Relaxed structures: Ca2CuF8

Biaxial strain was applied to Ca2CuF8 in the (010) plane. Positive strain is tensile. Indices refer to the conventional cell of the ordered crystal (C2/m). The atoms and the rest of the lattice relaxed, so that the only stress is the imposed one.

Ca2CuF8 (C2/m), spin-polarized, relaxed in PBEsol (VASP):
{"group": "C2/m", "cell": {"a": 9.472, "b": 7.201, "c": 4.42, "beta": 110.11}, "sites": [["Ca", "4i", 0.1589, 0.5, 0.3587], ["Cu", "2a", 0, 0, 0], ["F", "4i", 0.0908, 0.5, 0.8092], ["F", "4i", 0.1131, 0, 0.7578], ["F", "8j", 0.1327, 0.1776, 0.2645]]}

Ca2CuF8 (C2/m), +1% biaxial strain in the (010) plane, spin-polarized, relaxed in r2SCAN (VASP):
{"group": "C2/m", "cell": {"a": 9.575, "b": 7.155, "c": 4.483, "beta": 110.11}, "sites": [["Ca", "4i", 0.1591, 0.5, 0.3591], ["Cu", "2a", 0, 0, 0], ["F", "4i", 0.0912, 0.5, 0.8092], ["F", "4i", 0.1119, 0, 0.7613], ["F", "8j", 0.1306, 0.177, 0.262]]}

Ca2CuF8 (C2/m), +1% biaxial strain in the (010) plane, spin-polarized, relaxed in PBEsol (VASP):
{"group": "C2/m", "cell": {"a": 9.566, "b": 7.163, "c": 4.465, "beta": 110.11}, "sites": [["Ca", "4i", 0.158, 0.5, 0.3578], ["Cu", "2a", 0, 0, 0], ["F", "4i", 0.0899, 0.5, 0.8086], ["F", "4i", 0.1123, 0, 0.7599], ["F", "8j", 0.1325, 0.1772, 0.2645]]}

Ca2CuF8 (C2/m), +2% biaxial strain in the (010) plane, spin-polarized, relaxed in r2SCAN (VASP):
{"group": "C2/m", "cell": {"a": 9.67, "b": 7.123, "c": 4.528, "beta": 110.11}, "sites": [["Ca", "4i", 0.1585, 0.5, 0.3587], ["Cu", "2a", 0, 0, 0], ["F", "4i", 0.0904, 0.5, 0.8085], ["F", "4i", 0.1117, 0, 0.7639], ["F", "8j", 0.13, 0.1768, 0.2625]]}

Ca2CuF8 (C2/m), +2% biaxial strain in the (010) plane, spin-polarized, relaxed in PBEsol (VASP):
{"group": "C2/m", "cell": {"a": 9.661, "b": 7.13, "c": 4.509, "beta": 110.11}, "sites": [["Ca", "4i", 0.1571, 0.5, 0.3572], ["Cu", "2a", 0, 0, 0], ["F", "4i", 0.0891, 0.5, 0.8081], ["F", "4i", 0.1119, 0, 0.7627], ["F", "8j", 0.1318, 0.177, 0.2652]]}

Ca2CuF8 (C2/m), +3% biaxial strain in the (010) plane, spin-polarized, relaxed in r2SCAN (VASP) (doubtful):
{"group": "C2/m", "cell": {"a": 9.765, "b": 7.091, "c": 4.572, "beta": 110.11}, "sites": [["Ca", "4i", 0.1578, 0.5, 0.3586], ["Cu", "2a", 0, 0, 0], ["F", "4i", 0.0894, 0.5, 0.808], ["F", "4i", 0.1111, 0, 0.7661], ["F", "8j", 0.1295, 0.1767, 0.2623]]}

Ca2CuF8 (C2/m), +3% biaxial strain in the (010) plane, spin-polarized, relaxed in PBEsol (VASP):
{"group": "C2/m", "cell": {"a": 9.756, "b": 7.096, "c": 4.553, "beta": 110.11}, "sites": [["Ca", "4i", 0.156, 0.5, 0.3567], ["Cu", "2a", 0, 0, 0], ["F", "4i", 0.0882, 0.5, 0.8076], ["F", "4i", 0.1113, 0, 0.765], ["F", "8j", 0.1313, 0.1768, 0.2651]]}

Ca2CuF8 (C2/m), +3% biaxial strain in the (010) plane, other dimensions held, spin-polarized, relaxed in r2SCAN (VASP) (doubtful):
{"group": "C2/m", "cell": {"a": 9.765, "b": 7.189, "c": 4.572, "beta": 110.11}, "sites": [["Ca", "4i", 0.1576, 0.5, 0.3576], ["Cu", "2a", 0, 0, 0], ["F", "4i", 0.0893, 0.5, 0.808], ["F", "4i", 0.1112, 0, 0.7668], ["F", "8j", 0.129, 0.1758, 0.2621]]}

Ca2CuF8 (C2/m), +3% biaxial strain in the (010) plane, other dimensions held, spin-polarized, relaxed in PBEsol (VASP):
{"group": "C2/m", "cell": {"a": 9.756, "b": 7.201, "c": 4.553, "beta": 110.11}, "sites": [["Ca", "4i", 0.1562, 0.5, 0.3558], ["Cu", "2a", 0, 0, 0], ["F", "4i", 0.0878, 0.5, 0.8075], ["F", "4i", 0.1115, 0, 0.7655], ["F", "8j", 0.1307, 0.1759, 0.2647]]}
